Relaxed structures: WMoS2Te2

In WMoS2Te2, one S atom in 8 (next to 3 W) was replaced by P or I. All runs used one cell of 24 atoms, in which the atoms and the lattice relaxed.

WMoS2Te2 (P21/m), relaxed in optPBE-vdW (VASP):
{"group": "P2_1/m", "cell": {"a": 6.082, "b": 3.288, "c": 14.817, "beta": 100.76}, "sites": [["Mo", "2e", 0.3267, 0.25, 0.5071], ["S", "2e", 0.3806, 0.25, 0.9135], ["S", "2e", 0.4756, 0.75, 0.6192], ["Te", "2e", 0.013, 0.75, 0.3848], ["Te", "2e", 0.1451, 0.25, 0.1457], ["W", "2e", 0.2048, 0.75, 0.0027]]}

WMoS2Te2 (P21/m), relaxed in r2SCAN+rVV10 (our DFT code):
{"group": "P2_1/m", "cell": {"a": 6.019, "b": 3.253, "c": 14.544, "beta": 100.39}, "sites": [["Mo", "2e", 0.3265, 0.25, 0.507], ["S", "2e", 0.382, 0.25, 0.9129], ["S", "2e", 0.4731, 0.75, 0.62], ["Te", "2e", 0.0148, 0.75, 0.3841], ["Te", "2e", 0.1422, 0.25, 0.1462], ["W", "2e", 0.2044, 0.75, 0.0028]]}

WMoS2Te2 (P21/m), relaxed in HSE06+D3(BJ) (our DFT code):
{"group": "P2_1/m", "cell": {"a": 5.919, "b": 3.218, "c": 13.542, "beta": 100.41}, "sites": [["Mo", "2e", 0.3233, 0.25, 0.5058], ["S", "2e", 0.382, 0.25, 0.9055], ["S", "2e", 0.4666, 0.75, 0.6273], ["Te", "2e", 0.0147, 0.75, 0.3797], ["Te", "2e", 0.1433, 0.25, 0.1552], ["W", "2e", 0.2046, 0.75, 0.003]]}

P substituting for S (next to 3 W) in WMoS2Te2 (P21/m), 1 in 8, relaxed in r2SCAN+D3(BJ) (our DFT code):
24
Lattice="0 6.5362 0 6.0398 -3.2681 -0.4637 -4.4754 0 -13.7996" pbc="T T T"
W -3.254 0.797 -13.875
W -3.254 4.106 -13.875
S -0.886 0.801 -12.887
S -0.886 4.102 -12.887
Te 2.201 -0.817 -12.231
Te 2.161 2.451 -12.218
Te 1.047 0.798 -8.779
Te 1.047 4.104 -8.779
S -1.901 2.451 -8.654
S -1.87 5.719 -8.603
Mo 2.737 -0.817 -7.187
Mo 2.745 2.451 -7.166
Mo -1.181 0.859 -7.066
Mo -1.181 4.043 -7.066
S 3.44 -2.444 -5.614
S 3.44 0.81 -5.614
Te 0.521 -0.817 -5.467
Te 0.502 2.451 -5.465
Te -0.623 0.807 -2.067
Te -0.623 4.095 -2.067
S 2.436 2.451 -1.432
P 2.504 -0.817 -1.282
W 4.846 -0.817 -0.453
W 4.803 2.451 -0.424

P substituting for S (next to 3 W) in WMoS2Te2 (P21/m), 1 in 8, relaxed in rVV10 (our DFT code):
24
Lattice="0 6.613 0 6.1351 -3.3065 -0.4911 -4.4864 0 -13.8372" pbc="T T T"
W -3.238 0.803 -13.925
W -3.238 4.157 -13.925
S -0.836 0.813 -12.901
S -0.836 4.146 -12.901
Te 2.314 -0.827 -12.256
Te 2.271 2.48 -12.245
Te 1.083 0.823 -8.856
Te 1.083 4.137 -8.856
S -1.898 2.48 -8.684
S -1.891 5.786 -8.673
Mo 2.819 -0.827 -7.219
Mo 2.82 2.48 -7.214
Mo -1.174 0.836 -7.096
Mo -1.174 4.124 -7.096
S 3.539 -2.478 -5.635
S 3.539 0.825 -5.635
Te 0.566 -0.827 -5.461
Te 0.561 2.48 -5.46
Te -0.65 0.819 -2.099
Te -0.65 4.141 -2.099
S 2.467 2.48 -1.466
P 2.528 -0.827 -1.347
W 4.908 -0.827 -0.458
W 4.874 2.48 -0.433

P substituting for S (next to 3 W) in WMoS2Te2 (P21/m), 1 in 8, relaxed in optPBE-vdW (VASP):
24
Lattice="0 6.5986 0 6.1018 -3.2993 -0.4945 -4.4803 0 -14.1793" pbc="T T T"
W -3.243 0.803 -14.26
W -3.243 4.146 -14.26
S -0.848 0.811 -13.256
S -0.848 4.138 -13.256
Te 2.236 2.474 -12.596
Te -3.824 2.474 -12.113
Te 1.072 0.812 -9.017
Te 1.072 4.137 -9.017
S -1.913 2.474 -8.866
S -1.887 5.774 -8.826
Mo 2.79 -0.825 -7.397
Mo 2.797 2.474 -7.381
Mo -1.175 0.857 -7.271
Mo -1.175 4.092 -7.271
S 3.516 -2.469 -5.814
S 3.516 0.819 -5.814
Te 0.553 -0.825 -5.645
Te 0.538 2.474 -5.644
Te -0.641 0.816 -2.093
Te -0.641 4.133 -2.093
S 2.454 2.474 -1.458
P 2.515 -0.825 -1.333
W 4.887 -0.825 -0.469
W 4.85 2.474 -0.442

P substituting for S (next to 3 W) in WMoS2Te2 (P21/m), 1 in 8, relaxed in r2SCAN+rVV10 (our DFT code):
24
Lattice="0 6.5426 0 6.0431 -3.2713 -0.464 -4.4851 0 -13.9022" pbc="T T T"
W -3.266 0.797 -13.976
W -3.266 4.11 -13.976
S -0.894 0.802 -12.984
S -0.894 4.105 -12.984
Te 2.196 -0.818 -12.329
Te 2.155 2.453 -12.316
Te 1.047 0.8 -8.834
Te 1.047 4.107 -8.834
S -1.905 2.453 -8.712
S -1.876 5.725 -8.661
Mo 2.737 -0.818 -7.239
Mo 2.745 2.453 -7.219
Mo -1.184 0.859 -7.121
Mo -1.184 4.048 -7.121
S 3.443 -2.446 -5.664
S 3.443 0.81 -5.664
Te 0.517 -0.818 -5.519
Te 0.499 2.453 -5.514
Te -0.627 0.808 -2.069
Te -0.627 4.099 -2.069
S 2.435 2.453 -1.431
P 2.501 -0.818 -1.288
W 4.847 -0.818 -0.45
W 4.805 2.453 -0.422

P substituting for S (next to 3 W) in WMoS2Te2 (P21/m), 1 in 8, relaxed in HSE06+D3(BJ) (our DFT code):
24
Lattice="0 6.4647 0 5.9543 -3.2323 -0.4221 -4.4406 0 -12.9316" pbc="T T T"
W -3.235 0.792 -13.005
W -3.235 4.057 -13.005
S -0.911 0.79 -11.989
S -0.911 4.059 -11.989
Te 2.138 -0.808 -11.345
Te 2.106 2.424 -11.336
Te 1.019 0.797 -8.266
Te 1.019 4.052 -8.266
S -1.838 2.424 -8.187
S -1.825 5.657 -8.154
Mo 2.673 -0.808 -6.726
Mo 2.677 2.424 -6.71
Mo -1.169 0.836 -6.599
Mo -1.169 4.012 -6.599
S 3.333 -2.418 -5.147
Te 0.493 -0.808 -5.064
S 3.333 0.801 -5.147
Te 0.483 2.424 -5.053
Te -0.615 0.799 -2.053
Te -0.615 4.049 -2.053
S 2.42 2.424 -1.431
P 2.475 -0.808 -1.294
W 4.782 -0.808 -0.426
W 4.74 2.424 -0.397

I substituting for S (next to 3 W) in WMoS2Te2 (P21/m), 1 in 8, relaxed in r2SCAN+D3(BJ) (our DFT code):
24
Lattice="0 6.6595 0 6.0933 -3.3297 -0.4341 -4.5623 0 -13.5718" pbc="T T T"
W 0.37 -0.832 -13.895
W -3.287 1.108 -13.614
W -3.287 3.886 -13.614
S -0.918 0.864 -12.598
S -0.918 4.131 -12.598
Te 2.109 -0.832 -11.849
Te -3.84 5.827 -11.686
Te 1.031 0.838 -8.578
Te 1.031 4.157 -8.578
S -1.928 2.497 -8.489
S -1.924 5.827 -8.482
Mo 2.706 -0.832 -7.028
Mo 2.712 2.497 -7.021
Mo -1.244 0.84 -6.928
Mo -1.244 4.154 -6.928
S 3.394 -2.495 -5.467
S 3.394 0.831 -5.467
Te 0.429 -0.832 -5.388
Te 0.435 2.497 -5.381
Te -0.59 0.851 -1.975
Te -0.59 4.144 -1.975
I 2.463 -0.832 -1.734
S 2.53 2.497 -1.567
W 4.883 2.497 -0.366

I substituting for S (next to 3 W) in WMoS2Te2 (P21/m), 1 in 8, relaxed in rVV10 (our DFT code):
24
Lattice="0 6.7605 0 6.1987 -3.3803 -0.4561 -4.5927 0 -13.5804" pbc="T T T"
W 0.424 -0.845 -13.91
W -3.293 1.139 -13.627
W -3.293 3.931 -13.627
S -0.882 0.877 -12.599
S -0.882 4.194 -12.599
Te 2.202 -0.845 -11.835
Te -3.837 5.915 -11.671
Te 1.062 0.853 -8.631
Te 1.062 4.217 -8.631
S -1.941 2.535 -8.518
S -1.938 5.915 -8.515
Mo 2.784 -0.845 -7.049
Mo 2.791 2.535 -7.044
Mo -1.248 0.851 -6.942
Mo -1.248 4.219 -6.942
S 3.483 -2.534 -5.471
S 3.483 0.844 -5.471
Te 0.47 -0.845 -5.373
Te 0.479 2.535 -5.364
Te -0.613 0.861 -2.001
Te -0.613 4.209 -2.001
I 2.498 -0.845 -1.772
S 2.565 2.535 -1.602
W 4.964 2.535 -0.368

I substituting for S (next to 3 W) in WMoS2Te2 (P21/m), 1 in 8, relaxed in optPBE-vdW (VASP):
24
Lattice="0 6.7338 0 6.1621 -3.3669 -0.4561 -4.5915 0 -13.9482" pbc="T T T"
W 0.399 -0.842 -14.288
W -3.3 1.127 -13.993
W -3.3 3.923 -13.993
S -0.902 0.874 -12.974
S -0.902 4.176 -12.974
Te 2.16 -0.842 -12.211
Te -3.85 5.892 -12.041
Te 1.047 0.846 -8.804
Te 1.047 4.205 -8.804
S -1.952 2.525 -8.699
S -1.947 5.892 -8.692
Mo 2.752 -0.842 -7.229
Mo 2.757 2.525 -7.223
Mo -1.252 0.85 -7.127
Mo -1.252 4.201 -7.127
S 3.454 -2.524 -5.656
S 3.454 0.84 -5.656
Te 0.45 -0.842 -5.561
Te 0.455 2.525 -5.554
Te -0.601 0.86 -2.002
Te -0.601 4.19 -2.002
I 2.485 -0.842 -1.757
S 2.555 2.525 -1.595
W 4.937 2.525 -0.381

I substituting for S (next to 3 W) in WMoS2Te2 (P21/m), 1 in 8, relaxed in r2SCAN+rVV10 (our DFT code):
24
Lattice="0 6.6643 0 6.096 -3.3322 -0.4366 -4.5677 0 -13.6983" pbc="T T T"
W 0.366 -0.833 -14.027
W -3.296 1.109 -13.743
W -3.296 3.889 -13.743
S -0.924 0.865 -12.729
S -0.924 4.133 -12.729
Te 2.104 -0.833 -11.976
Te -3.847 5.831 -11.812
Te 1.033 0.837 -8.643
S -1.931 2.499 -8.552
Te 1.033 4.161 -8.643
S -1.928 5.831 -8.545
Mo 2.709 -0.833 -7.089
Mo 2.714 2.499 -7.083
Mo -1.244 0.841 -6.991
Mo -1.244 4.157 -6.991
S 3.399 -2.497 -5.527
S 3.399 0.831 -5.527
Te 0.43 -0.833 -5.446
Te 0.434 2.499 -5.44
Te -0.592 0.852 -1.982
Te -0.592 4.146 -1.982
I 2.461 -0.833 -1.736
S 2.528 2.499 -1.572
W 4.885 2.499 -0.373

I substituting for S (next to 3 W) in WMoS2Te2 (P21/m), 1 in 8, relaxed in HSE06+D3(BJ) (our DFT code):
24
Lattice="0 6.5312 0 5.9898 -3.2656 -0.4212 -4.4661 0 -12.9063" pbc="T T T"
W 0.382 -0.816 -13.228
W -3.216 1.047 -12.944
W -3.216 3.852 -12.944
S -0.899 0.844 -11.903
S -0.899 4.054 -11.903
Te 2.087 -0.816 -11.197
Te -3.787 5.715 -10.995
Te 1.009 0.824 -8.222
S -1.868 2.449 -8.151
Te 1.009 4.074 -8.222
S -1.862 5.715 -8.141
Mo 2.663 -0.816 -6.699
Mo 2.672 2.449 -6.69
Mo -1.205 0.828 -6.584
Mo -1.205 4.071 -6.584
S 3.332 -2.447 -5.131
Te 0.443 -0.816 -5.074
S 3.332 0.814 -5.131
Te 0.454 2.449 -5.063
Te -0.573 0.835 -1.982
Te -0.573 4.064 -1.982
I 2.439 -0.816 -1.726
S 2.498 2.449 -1.553
W 4.81 2.449 -0.37
